Relaxed structures: TaPd

Biaxial strain was applied to TaPd in the (001) plane. Positive strain is tensile. The atoms and the rest of the lattice relaxed, so that the only stress is the imposed one.

TaPd (P4/nmm), relaxed in OFR2 (VASP):
{"group": "P4/nmm", "origin": 2, "cell": {"a": 3.279, "c": 6.016}, "sites": [["Pd", "2c", 0.25, 0.25, 0.3701], ["Ta", "2c", 0.25, 0.25, 0.8556]]}

TaPd (P4/nmm), -1.5% biaxial strain in the (001) plane, relaxed in r2SCAN (VASP):
{"group": "P4/nmm", "origin": 2, "cell": {"a": 3.242, "c": 6.191}, "sites": [["Pd", "2c", 0.25, 0.25, 0.3686], ["Ta", "2c", 0.25, 0.25, 0.8562]]}

TaPd (P4/nmm), -1.5% biaxial strain in the (001) plane, relaxed in PBEsol (Quantum ESPRESSO):
{"group": "P4/nmm", "origin": 2, "cell": {"a": 3.229, "c": 6.106}, "sites": [["Pd", "2c", 0.25, 0.25, 0.3694], ["Ta", "2c", 0.25, 0.25, 0.8565]]}

TaPd (P4/nmm), -1.5% biaxial strain in the (001) plane, relaxed in OFR2 (VASP):
{"group": "P4/nmm", "origin": 2, "cell": {"a": 3.23, "c": 6.129}, "sites": [["Pd", "2c", 0.25, 0.25, 0.3697], ["Ta", "2c", 0.25, 0.25, 0.856]]}

TaPd (P4/nmm), +1.5% biaxial strain in the (001) plane, relaxed in r2SCAN (VASP):
{"group": "P4/nmm", "origin": 2, "cell": {"a": 3.341, "c": 5.974}, "sites": [["Pd", "2c", 0.25, 0.25, 0.3696], ["Ta", "2c", 0.25, 0.25, 0.8554]]}

TaPd (P4/nmm), +1.5% biaxial strain in the (001) plane, relaxed in PBEsol (Quantum ESPRESSO):
{"group": "P4/nmm", "origin": 2, "cell": {"a": 3.327, "c": 5.904}, "sites": [["Pd", "2c", 0.25, 0.25, 0.37], ["Ta", "2c", 0.25, 0.25, 0.8554]]}

TaPd (P4/nmm), +1.5% biaxial strain in the (001) plane, relaxed in OFR2 (VASP):
{"group": "P4/nmm", "origin": 2, "cell": {"a": 3.328, "c": 5.921}, "sites": [["Pd", "2c", 0.25, 0.25, 0.3705], ["Ta", "2c", 0.25, 0.25, 0.8551]]}

TaPd (P4/nmm), +3% biaxial strain in the (001) plane, relaxed in r2SCAN (VASP):
{"group": "P4/nmm", "origin": 2, "cell": {"a": 3.39, "c": 5.887}, "sites": [["Pd", "2c", 0.25, 0.25, 0.3699], ["Ta", "2c", 0.25, 0.25, 0.8549]]}

TaPd (P4/nmm), +3% biaxial strain in the (001) plane, relaxed in PBEsol (Quantum ESPRESSO):
{"group": "P4/nmm", "origin": 2, "cell": {"a": 3.376, "c": 5.819}, "sites": [["Pd", "2c", 0.25, 0.25, 0.3701], ["Ta", "2c", 0.25, 0.25, 0.8551]]}

TaPd (P4/nmm), +3% biaxial strain in the (001) plane, relaxed in OFR2 (VASP):
{"group": "P4/nmm", "origin": 2, "cell": {"a": 3.377, "c": 5.836}, "sites": [["Pd", "2c", 0.25, 0.25, 0.3706], ["Ta", "2c", 0.25, 0.25, 0.8548]]}

TaPd (P4/nmm), +3% biaxial strain in the (001) plane, other dimensions held, relaxed in r2SCAN (VASP):
{"group": "P4/nmm", "origin": 2, "cell": {"a": 3.39, "c": 6.072}, "sites": [["Pd", "2c", 0.25, 0.25, 0.3675], ["Ta", "2c", 0.25, 0.25, 0.8554]]}

TaPd (P4/nmm), +3% biaxial strain in the (001) plane, other dimensions held, relaxed in PBEsol (Quantum ESPRESSO):
{"group": "P4/nmm", "origin": 2, "cell": {"a": 3.376, "c": 5.997}, "sites": [["Pd", "2c", 0.25, 0.25, 0.3682], ["Ta", "2c", 0.25, 0.25, 0.8553]]}

TaPd (P4/nmm), +3% biaxial strain in the (001) plane, other dimensions held, relaxed in OFR2 (VASP):
{"group": "P4/nmm", "origin": 2, "cell": {"a": 3.377, "c": 6.016}, "sites": [["Pd", "2c", 0.25, 0.25, 0.3685], ["Ta", "2c", 0.25, 0.25, 0.8551]]}
